Ti10Mn8FeMo (I4/mmm)

Ti10Mn8FeMo was built from Ti5Mn4Fe (P4/mmm) by replacing 50% of the Fe by Ru in an ordered pattern, then replacing Ru by Mo.

Method
The DFT code relaxed the cell in PBEsol, with the DFT code's soft PAW datasets, plane waves to 420 eV, Gaussian smearing of 0.1 eV. A copy was also relaxed with the machine-learned potential MACE-MPA-0 and r2SCAN.

Computing times, on virtual CPUs of a shared AMD EPYC server
Method | k-points | One run
PBEsol | 7×7×7 | 1.8 min on 1 CPU
r2SCAN | 7×7×7 | 70 s on 2 CPUs
MACE-MPA-0 | n/a | under 1 s on 1 CPU
One run is the wall time to compute the 20-atom cell from scratch, at fixed geometry with those k-points, plus any analysis of its bands, orbitals and charges, which differs between methods.

The properties listed below are for a state with no moment on Fe or Mn. The formation energy's elemental references include antiferromagnetic fcc Mn. The density of states is a broadened average over interpolated bands, and can be 20% or more from the value at the Fermi level itself.

Structure
The crystal is tetragonal, I4/mmm (No. 139), with a = 4.177 Å, c = 29.635 Å. Its sites are Ti 4d (0, 1/2, 1/4), 8g (0, 1/2, 0.1513), 8g (0, 1/2, 0.0527); Mn 4e (0, 0, 0.2995), 4e (0, 0, 0.2007), 4e (0, 0, 0.3989), 4e (0, 0, 0.1017); Mo 2b (0, 0, 1/2); Fe 2a (0, 0, 0).

Stability
At 0 K, PBEsol finds no imaginary vibration at the zone centre.

Properties
Property | PBEsol | MACE-MPA-0 | r2SCAN
Formation energy (eV/atom) | −0.261 | −0.271 | −0.048
Volume per atom (Å³) | 12.93 | 13.46 | 13.22
Bulk modulus (GPa) | 198 | 165 | n/a
Density of states within 0.4 eV of E_F (states/eV per atom) | 1.26 | n/a | 1.28
Shear modulus (GPa) | 63 | 65 | n/a
Debye temperature from elasticity (K) | 433 | 439 | n/a
Highest phonon at Γ (cm⁻¹) | 328 | 270 | n/a

It has no band gap in PBEsol.